Relaxed structures: TiNbSi4

In TiNbSi4, one Ti atom in 5 was replaced by Hf or Ta. All runs used one cell of 30 atoms, in which the atoms and the lattice relaxed.

TiNbSi4 (C2), relaxed in PBEsol (VASP):
{"group": "C2", "cell": {"a": 3.525, "b": 13.596, "c": 3.574, "beta": 90.09}, "sites": [["Nb", "2a", 0, 0.8938, 0], ["Si", "2a", 0, 0.2457, 0], ["Si", "2a", 0, 0.5646, 0], ["Si", "2b", 0, 0.4457, 0.5], ["Si", "2b", 0, 0.7467, 0.5], ["Ti", "2b", 0, 0.1036, 0.5]]}

Hf substituting for Ti in TiNbSi4 (C2), 1 in 5, relaxed in PBEsol (VASP):
30
Lattice="-3.5794 -1.7675 -6.8529 3.5794 1.7675 -6.8529 3.5869 -7.0852 0" pbc="T T T"
Ti 1.778 -3.538 -12.27
Si 3.568 -7.082 -10.294
Si 1.795 -5.305 -10.32
Si -0.005 -3.542 -10.337
Si 3.584 -3.544 -10.341
Si 1.788 -1.796 -10.288
Nb 0.004 -5.312 -8.324
Nb 3.587 -5.301 -8.305
Nb -0.006 -1.778 -8.305
Nb 3.581 -1.787 -8.305
Si 1.801 -7.056 -7.617
Si -1.792 -3.567 -7.617
Si 1.798 -3.548 -7.598
Si 5.37 -3.54 -7.598
Si 1.79 -0.002 -7.633
Si -0.014 -7.028 -6
Si 3.622 -7.037 -6.005
Si 0.023 -3.596 -6
Si 3.584 -3.544 -5.965
Si 3.546 -0.051 -6.005
Hf -1.789 -1.769 -5.454
Ti 1.81 -5.318 -5.417
Ti 5.4 -5.303 -5.421
Ti 1.768 -1.785 -5.421
Si 3.594 -5.314 -3.484
Si 1.794 -3.551 -3.467
Si 1.79 -0.002 -3.471
Si 1.8 -7.06 -3.435
Si 0.021 -1.774 -3.441
Nb 3.594 -7.078 -1.452

Ta substituting for Ti in TiNbSi4 (C2), 1 in 5, relaxed in PBEsol (VASP):
30
Lattice="-3.5718 -1.7611 -6.8416 3.5718 1.7611 -6.8416 3.5781 -7.0574 0" pbc="T T T"
Ti 1.79 -3.52 -12.25
Si 3.563 -7.056 -10.293
Si 1.791 -5.289 -10.311
Si -0.005 -3.527 -10.327
Si 3.576 -3.53 -10.317
Si 1.787 -1.786 -10.274
Nb 0.004 -5.291 -8.305
Nb 3.574 -5.292 -8.297
Nb -0.006 -1.766 -8.304
Nb 3.578 -1.768 -8.297
Si 1.79 -7.047 -7.605
Si -1.782 -3.535 -7.605
Si 1.793 -3.526 -7.581
Si 5.358 -3.534 -7.581
Si 1.787 -0.001 -7.605
Si -0.006 -7.028 -5.98
Si 3.592 -7.031 -5.985
Si 0.013 -3.554 -5.98
Si 3.559 -0.028 -5.985
Si 3.576 -3.53 -5.95
Ti 1.789 -5.301 -5.409
Ti 5.379 -5.293 -5.418
Ta -1.785 -1.762 -5.392
Ti 1.772 -1.767 -5.418
Si 3.584 -5.294 -3.485
Si 1.788 -3.532 -3.47
Si 0.016 -1.765 -3.452
Si 1.787 -0.001 -3.473
Si 1.793 -7.035 -3.433
Nb 0.007 0.002 -1.463
